Monoclinic Ba4SbICl4 from first principles

This crystal was built from Ba4SbI5 (C2/m) by replacing 80% of the I by Cl in an ordered pattern.

How was it computed?
The geometry is from r2SCAN (our DFT code, 500 eV cutoff) under symmetry constraints. Values from the hybrid HSE06 (our DFT code) follow a separate relaxation.

Computing times, on virtual CPUs of a shared Intel Xeon server
Method | k-points | One run
r2SCAN (our DFT code) | 5×3×5 | 3.2 min on 2 CPUs
mTASK (VASP) | 5×3×5 | not given
HSE06 (our DFT code) | 3×2×3 | 2.8 min on 2 CPUs
PBEsol0+SOC (our DFT code) | 3×2×3 | 7.8 min on 8 CPUs
One run is the wall time to compute the 10-atom cell from scratch, at fixed geometry with those k-points, plus any analysis of its bands, orbitals and charges, which differs between methods. Semilocal runs correct the energies, forces and stresses of HSE06 (our DFT code) and PBEsol0+SOC (our DFT code) for a coarse k-mesh, and a single run's time leaves them out.

An atom moved by 1.3 Å as the cell relaxed, so its bonds may not be those that it was built with. The cell's proportions changed by 46% as it relaxed. Spin-orbit coupling is left out of the properties listed below, though the crystal holds I and Sb. The formation energy's elemental references include the I2 molecule. The HSE06 k-mesh is coarse, which can put its gap about 0.05 eV off.

Where are the atoms?
data_Ba4SbICl4
_symmetry_space_group_name_H-M 'Cm'
_symmetry_Int_Tables_number 8
_cell_length_a 19.152
_cell_length_b 4.932
_cell_length_c 8.257
_cell_angle_alpha 90
_cell_angle_beta 91.55
_cell_angle_gamma 90
loop_
_atom_site_label
_atom_site_fract_x
_atom_site_fract_y
_atom_site_fract_z
Sb1 0.9857 0 0.0117
Cl1 0.0222 0 0.5394
Cl2 0.2993 0 0.9488
Cl3 0.6695 0 0.0448
Cl4 0.3797 0 0.388
I1 0.7019 0 0.5373
Ba1 0.1428 0 0.818
Ba2 0.8252 0 0.1852
Ba3 0.4324 0 0.7528
Ba4 0.5412 0 0.274

What is known of its stability?
At 0 K, r2SCAN finds no imaginary vibration at the zone centre.

What does the calculation predict?
Band gap (eV): r2SCAN gives 1.87, HSE06 gives 2.30
Formation energy (eV/atom): r2SCAN gives −2.423, HSE06 gives −2.288
Volume per atom (Å³): r2SCAN gives 38.98, HSE06 gives 39.09
Mean static permittivity: r2SCAN gives 9.2

In r2SCAN the gap is nearly direct; the valence edge is mainly Sb p; the conduction edge is mainly Ba d. mTASK in the program VASP disagrees on the band gap, giving 3.25 eV.